Crystal record: ZrPb2S5Se (P3m1)

ZrPb2S5Se was modelled from ZrSn2S5Se (P3m1; itself made from SnS2 by substitution) by replacing Sn by Pb.

r2SCAN+D3(BJ): meta-GGA DFT, gave the structure
HSE06+D3(BJ): hybrid DFT, relaxed for itself
rVV10: plane-wave DFT, relaxed for itself

Computing times, on virtual CPUs of a shared AMD EPYC server
Method | k-points | One run
r2SCAN+D3(BJ) | 11×11×2 | 1.8 min on 1 CPU
rVV10 | 11×11×2 | 44 s on 1 CPU
r2SCAN+rVV10 | 11×11×2 | 50 s on 1 CPU
HISS | 6×6×1 | 96 s on 1 CPU
HSE06+D3(BJ) | 10×10×2 | 75 s on 6 CPUs
One run is the wall time to compute the 9-atom cell from scratch, at fixed geometry with those k-points, plus any analysis of its bands, orbitals and charges, which differs between methods.

Spin-orbit coupling is left out of the properties listed below, though the crystal holds Pb. The formation energy's elemental references include the S8 molecule. HSE06+D3(BJ): In tests on layered crystals, this functional made a layer's own lattice about 1% too small, and put the layers about 3% too close.

data_ZrPb2S5Se
_symmetry_space_group_name_H-M 'P3m1'
_symmetry_Int_Tables_number 156
_cell_length_a 3.785
_cell_length_b 3.785
_cell_length_c 17.748
_cell_angle_alpha 90
_cell_angle_beta 90
_cell_angle_gamma 120
loop_
_atom_site_label
_atom_site_fract_x
_atom_site_fract_y
_atom_site_fract_z
S1 0.6667 0.3333 0.094
S2 0 0 0.2466
S3 0.6667 0.3333 0.4199
S4 0 0 0.5846
S5 0.6667 0.3333 0.741
Se1 0 0 0.9112
Zr1 0.3333 0.6667 0.6626
Pb1 0.3333 0.6667 0.0068
Pb2 0.3333 0.6667 0.3332

Property | Method and value
Band gap (eV) | r2SCAN+D3(BJ) gives 0.26, HSE06+D3(BJ) gives 0.69, rVV10 gives 0.07
Formation energy (eV/atom) | r2SCAN+D3(BJ) gives −0.718, HSE06+D3(BJ) gives −0.670, rVV10 gives −0.609
Volume per atom (Å³) | r2SCAN+D3(BJ) gives 24.47, HSE06+D3(BJ) gives 22.93, rVV10 gives 24.95
Bulk modulus (GPa) | HSE06+D3(BJ) gives 42, rVV10 gives 35

At 0 K, r2SCAN+D3(BJ) finds no imaginary vibration at the zone centre.